Relaxed structures: Bi3SbTe6

Biaxial strain was applied to a sheet of Bi3SbTe6 in its plane. Positive strain is tensile. Only the atoms relaxed in the strained cells.

A sheet of Bi3SbTe6, -2.4% biaxial strain in its plane, relaxed in PBEsol (GPAW):
10
Lattice="0 -7.2993 0 4.2034 0 0 0 0 20.5194" pbc="T T F"
Te 0 -2.458 6.426
Te 2.102 -6.061 6.455
Bi 2.102 -1.213 8.182
Bi 0 -4.863 8.269
Te 2.102 -3.616 10.338
Te 0 -0.034 10.302
Bi 2.102 -6.078 12.336
Sb 0 -2.447 12.364
Te 0 -4.8 14.103
Te 2.102 -1.277 14.075

A sheet of Bi3SbTe6, -1.2% biaxial strain in its plane, relaxed in PBEsol (GPAW):
10
Lattice="0 -7.3891 0 4.2551 0 0 0 0 20.5194" pbc="T T F"
Te 2.128 -6.14 6.5
Te 0 -2.485 6.478
Bi 2.128 -1.227 8.212
Bi 0 -4.924 8.287
Te 2.128 -3.665 10.333
Te 0 -0.029 10.305
Bi 2.128 -6.152 12.32
Sb 0 -2.477 12.334
Te 2.128 -1.298 14.025
Te 0 -4.852 14.058

A sheet of Bi3SbTe6, +1.2% biaxial strain in its plane, relaxed in PBEsol (GPAW):
10
Lattice="0 -7.5686 0 4.3585 0 0 0 0 20.5194" pbc="T T F"
Te 2.179 -6.297 6.592
Te 0 -2.54 6.578
Bi 0 -5.047 8.326
Bi 2.179 -1.257 8.265
Te 2.179 -3.763 10.328
Te 0 -0.021 10.309
Bi 2.179 -6.299 12.28
Sb 0 -2.538 12.281
Te 2.179 -1.337 13.928
Te 0 -4.961 13.965

A sheet of Bi3SbTe6, +2.4% biaxial strain in its plane, relaxed in PBEsol (GPAW):
10
Lattice="0 -7.6583 0 4.4101 0 0 0 0 20.5194" pbc="T T F"
Te 2.205 -6.375 6.637
Te 0 -2.567 6.628
Bi 0 -5.108 8.347
Bi 2.205 -1.271 8.291
Te 2.205 -3.813 10.325
Te 0 -0.016 10.31
Bi 2.205 -6.372 12.259
Sb 0 -2.57 12.256
Te 0 -5.015 13.918
Te 2.205 -1.357 13.88
